Relaxed structures: FeSbS2Te2

In FeSbS2Te2, every Fe atom was replaced by Co or Ni. Each began in the structure of FeSbS2Te2, and the atoms and the lattice relaxed within its symmetry.

FeSbS2Te2 (P-6m2), spin-polarized, unstable to distortion according to a learned potential, relaxed in PBEsol (GPAW):
{"group": "P-6m2", "cell": {"a": 3.228, "c": 14.269}, "sites": [["Fe", "1b", 0, 0, 0.5], ["S", "2i", "2/3", "1/3", 0.4083], ["Sb", "1e", "2/3", "1/3", 0], ["Te", "2g", 0, 0, 0.1936]]}
